Relaxed structures: Sr2ZrTiO6

Biaxial strain was applied to Sr2ZrTiO6 in the (001) plane. Positive strain is tensile. The atoms and the rest of the lattice relaxed, so that the only stress is the imposed one.

Sr2ZrTiO6 (I4/m), -0.75% biaxial strain in the (001) plane, relaxed in PBE (VASP):
{"group": "I4/m", "cell": {"a": 5.645, "c": 8.202}, "sites": [["O", "4e", 0, 0, 0.2565], ["O", "8h", 0.1967, 0.2881, 0.5], ["Sr", "4d", 0, 0.5, 0.25], ["Ti", "2b", 0, 0, 0.5], ["Zr", "2a", 0, 0, 0]]}

Sr2ZrTiO6 (I4/m), +0.75% biaxial strain in the (001) plane, relaxed in PBE (VASP):
{"group": "I4/m", "cell": {"a": 5.73, "c": 8.124}, "sites": [["O", "4e", 0, 0, 0.2572], ["O", "8h", 0.2027, 0.2832, 0.5], ["Sr", "4d", 0, 0.5, 0.25], ["Ti", "2b", 0, 0, 0.5], ["Zr", "2a", 0, 0, 0]]}

Sr2ZrTiO6 (I4/m), +1.5% biaxial strain in the (001) plane, relaxed in PBE (VASP):
{"group": "I4/m", "cell": {"a": 5.773, "c": 8.089}, "sites": [["O", "4e", 0, 0, 0.2576], ["O", "8h", 0.2054, 0.281, 0.5], ["Sr", "4d", 0, 0.5, 0.25], ["Ti", "2b", 0, 0, 0.5], ["Zr", "2a", 0, 0, 0]]}

Sr2ZrTiO6 (I4/m), +1.5% biaxial strain in the (001) plane, other dimensions held, relaxed in PBE (VASP):
{"group": "I4/m", "cell": {"a": 5.773, "c": 8.163}, "sites": [["O", "4e", 0, 0, 0.2572], ["O", "8h", 0.2049, 0.2813, 0.5], ["Sr", "4d", 0, 0.5, 0.25], ["Ti", "2b", 0, 0, 0.5], ["Zr", "2a", 0, 0, 0]]}
